Relaxed structures: BaSbAs

In BaSbAs, one Ba atom in 8 was replaced by Sr or La. All runs used one cell of 24 atoms, in which the atoms and the lattice relaxed.

Sr substituting for Ba in BaSbAs (P21/m), 1 in 8, relaxed in r2SCAN:
24
Lattice="9.3278 0 0.0283 4.6639 -8.6343 0.0141 -2.6357 0 -9.6633" pbc="T T T"
As 4.313 -7.532 -8.953
As -0.278 -3.254 -8.968
As 4.313 -3.261 -8.953
As 9.05 -7.539 -8.94
Sr 2.023 -5.396 -7.731
Ba 6.694 -5.396 -7.69
Ba 2.021 -1.074 -7.696
Ba 6.685 -1.085 -7.682
Sb 4.25 -5.396 -5.014
Sb 9.021 -5.396 -4.943
Sb -0.367 -1.073 -4.938
Sb 4.297 -1.086 -4.924
Sb 11.689 -7.551 -4.72
Sb 7.086 -7.54 -4.695
Sb 7.086 -3.253 -4.695
Sb 2.361 -3.242 -4.748
Ba 4.665 -7.559 -1.95
Ba 4.665 -3.234 -1.95
Ba 9.334 -7.551 -1.898
Ba 9.334 -3.242 -1.898
As 6.979 -5.396 -0.63
As 11.705 -5.396 -0.608
As 2.341 -1.077 -0.621
As 7.005 -1.082 -0.607

Sr substituting for Ba in BaSbAs (P21/m), 1 in 8, relaxed in PBEsol:
24
Lattice="9.1602 0 0.0011 4.5801 -8.5118 0.0005 -2.5608 0 -9.4487" pbc="T T T"
As -0.244 -3.199 -8.75
As 4.26 -7.43 -8.746
As 8.917 -7.441 -8.749
As 4.26 -3.21 -8.746
Sr 2.017 -5.32 -7.577
Ba 6.609 -5.32 -7.562
Ba 2.02 -1.055 -7.546
Ba 6.6 -1.073 -7.546
Sb 4.237 -5.32 -4.938
Sb 8.901 -5.32 -4.887
Sb -0.305 -1.063 -4.85
Sb 4.275 -1.065 -4.849
Sb 6.925 -7.433 -4.601
Sb 11.463 -7.446 -4.63
Sb 2.303 -3.194 -4.631
Sb 6.925 -3.207 -4.601
Ba 4.573 -7.451 -1.911
Ba 9.16 -7.44 -1.876
Ba 4.573 -3.189 -1.911
Ba 9.16 -3.2 -1.876
As 6.851 -5.32 -0.655
As 11.496 -5.32 -0.644
As 2.299 -1.059 -0.641
As 6.879 -1.069 -0.641

La substituting for Ba in BaSbAs (P21/m), 1 in 8, relaxed in r2SCAN:
24
Lattice="9.3195 0 0.0204 4.6597 -8.6583 0.0102 -2.6246 0 -9.5323" pbc="T T T"
As 4.301 -7.521 -8.793
As 9.087 -7.518 -8.769
As -0.233 -3.305 -8.789
As 4.301 -3.302 -8.793
La 2.06 -5.411 -7.643
Ba 6.703 -5.411 -7.587
Ba 6.688 -1.118 -7.578
Ba 2.029 -1.046 -7.588
Sb 4.226 -5.411 -4.993
Sb 9.058 -5.411 -4.902
Sb -0.365 -1.066 -4.876
Sb 4.294 -1.099 -4.866
Sb 2.323 -3.272 -4.763
Sb 7.1 -7.555 -4.653
Sb 11.643 -7.551 -4.742
Sb 7.1 -3.268 -4.653
Ba 4.652 -7.598 -1.966
Ba 4.652 -3.225 -1.966
Ba 9.326 -7.575 -1.884
Ba 9.326 -3.247 -1.884
As 6.906 -5.411 -0.62
As 11.754 -5.411 -0.598
As 2.332 -1.088 -0.563
As 6.992 -1.077 -0.552

La substituting for Ba in BaSbAs (P21/m), 1 in 8, relaxed in PBEsol:
24
Lattice="9.1531 0 -0.0083 4.5766 -8.5427 -0.0041 -2.5489 0 -9.3181" pbc="T T T"
As 4.256 -7.424 -8.586
As 8.957 -7.43 -8.576
As 4.256 -3.255 -8.586
As -0.196 -3.248 -8.568
La 2.049 -5.339 -7.494
Ba 6.618 -5.339 -7.468
Ba 6.607 -1.106 -7.448
Ba 2.03 -1.03 -7.444
Sb 4.226 -5.339 -4.899
Sb 8.928 -5.339 -4.839
Sb -0.304 -1.056 -4.777
Sb 4.273 -1.08 -4.782
Sb 11.427 -7.446 -4.679
Sb 2.274 -3.233 -4.671
Sb 6.937 -7.456 -4.567
Sb 6.937 -3.222 -4.567
Ba 4.557 -7.496 -1.92
Ba 9.157 -7.469 -1.861
Ba 4.557 -3.183 -1.92
Ba 9.157 -3.21 -1.861
As 6.78 -5.339 -0.651
As 11.537 -5.339 -0.63
As 2.286 -1.067 -0.584
As 6.863 -1.069 -0.588
